Relaxed structures: Hf3TiS8

Sheets with different numbers of layers were taken from layered Hf3TiS8, stacked as in the bulk. Each sheet stands free in vacuum, and its atoms and in-plane lattice relaxed.

Hf3TiS8 (P2/m), relaxed in r2SCAN+D3(BJ) (VASP):
{"group": "P2/m", "cell": {"a": 8.478, "b": 3.573, "c": 8.505, "beta": 93.38}, "sites": [["Hf", "1e", 0.5, 0.5, 0], ["Hf", "2m", 0.248, 0, 0.2565], ["S", "2m", 0.1964, 0, 0.5437], ["S", "2m", 0.2906, 0, 0.9629], ["S", "2n", 0.0394, 0.5, 0.219], ["S", "2n", 0.4579, 0.5, 0.2929], ["Ti", "1f", 0, 0.5, 0.5]]}

A sheet of Hf3TiS8 (P2/m), 1 layer, relaxed in r2SCAN+D3(BJ) (VASP):
12
Lattice="12.3764 0 0 0 3.5817 0 0 0 15.9642" pbc="T T F"
S 2.023 0 6.545
S 5.166 1.791 6.521
S 8.333 0 6.584
S 11.258 1.791 6.575
Hf 6.232 0 7.957
Hf 12.315 0 8.008
Hf 3.085 1.791 7.982
Ti 9.273 1.791 7.982
S 4.147 0 9.419
S 10.214 0 9.38
S 1.004 1.791 9.443
S 7.289 1.791 9.39

A sheet of Hf3TiS8 (P2/m), 2 layers, relaxed in r2SCAN+D3(BJ) (VASP):
24
Lattice="12.3647 0 0 0 3.5784 0 0 0 21.671" pbc="T T F"
S 5.165 1.789 6.44
S 2.015 0 6.458
S 8.328 0 6.521
S 11.238 1.789 6.505
Hf 6.225 0 7.88
Hf 12.301 0 7.929
Hf 3.08 1.789 7.893
Ti 9.26 1.789 7.929
S 4.135 0 9.332
S 10.208 0 9.316
S 7.272 1.789 9.322
S 1.009 1.789 9.36
S 8.194 0 12.339
S 5.057 1.789 12.349
S 11.32 1.789 12.311
S 2.121 0 12.355
Hf 0.028 0 13.742
Ti 3.069 1.789 13.742
Hf 6.104 0 13.791
Hf 9.249 1.789 13.778
S 4.001 0 15.15
S 10.314 0 15.213
S 1.091 1.789 15.166
S 7.164 1.789 15.231
